Relaxed structures: CaFe2P2

Films of CaFe2P2 with (100) faces were cut to different thicknesses. Each has the bulk's composition, and bare surfaces. Indices refer to the conventional cell of the ordered crystal (I4/mmm). The in-plane lattice was held at the bulk's, and all atoms relaxed.

The (100) surface of CaFe2P2 (I4/mmm), 3.8 Å film, spin-polarized, relaxed in PBEsol:
10
Lattice="9.6388 0 0 0 3.7868 0 0 0 14.8934" pbc="T T F"
P 1.175 1.893 6.418
P 8.464 1.893 6.418
Ca 4.819 1.893 6.468
Fe 2.266 0 6.716
Fe 7.373 0 6.716
Fe 2.553 1.893 8.177
Fe 7.086 1.893 8.177
Ca 0 0 8.425
P 3.644 0 8.475
P 5.995 0 8.475

The (100) surface of CaFe2P2 (I4/mmm), 5.7 Å film, spin-polarized, relaxed in PBEsol:
15
Lattice="9.6388 0 0 0 3.7868 0 0 0 16.7869" pbc="T T F"
Ca 4.819 1.893 6.37
P 1.355 1.893 6.471
P 8.284 1.893 6.471
Fe 2.342 0 6.652
Fe 7.297 0 6.652
Ca 0 0 8.393
P 3.577 0 8.393
P 6.061 0 8.393
Fe 2.471 1.893 8.393
Fe 7.168 1.893 8.393
Fe 2.342 0 10.135
Fe 7.297 0 10.135
P 1.355 1.893 10.315
P 8.284 1.893 10.315
Ca 4.819 1.893 10.417

The (100) surface of CaFe2P2 (I4/mmm), 7.6 Å film, spin-polarized, relaxed in PBEsol:
20
Lattice="9.6388 0 0 0 3.7868 0 0 0 18.6803" pbc="T T F"
Ca 4.819 1.893 6.438
P 1.291 1.893 6.456
P 8.348 1.893 6.456
Fe 2.303 0 6.627
Fe 7.335 0 6.627
Ca 0 0 8.365
P 3.488 0 8.395
P 6.151 0 8.395
Fe 2.404 1.893 8.388
Fe 7.235 1.893 8.388
Fe 2.416 0 10.292
Fe 7.223 0 10.292
P 1.331 1.893 10.285
Ca 4.819 1.893 10.315
P 8.307 1.893 10.285
Fe 2.516 1.893 12.053
Fe 7.123 1.893 12.053
Ca 0 0 12.242
P 3.529 0 12.224
P 6.11 0 12.224
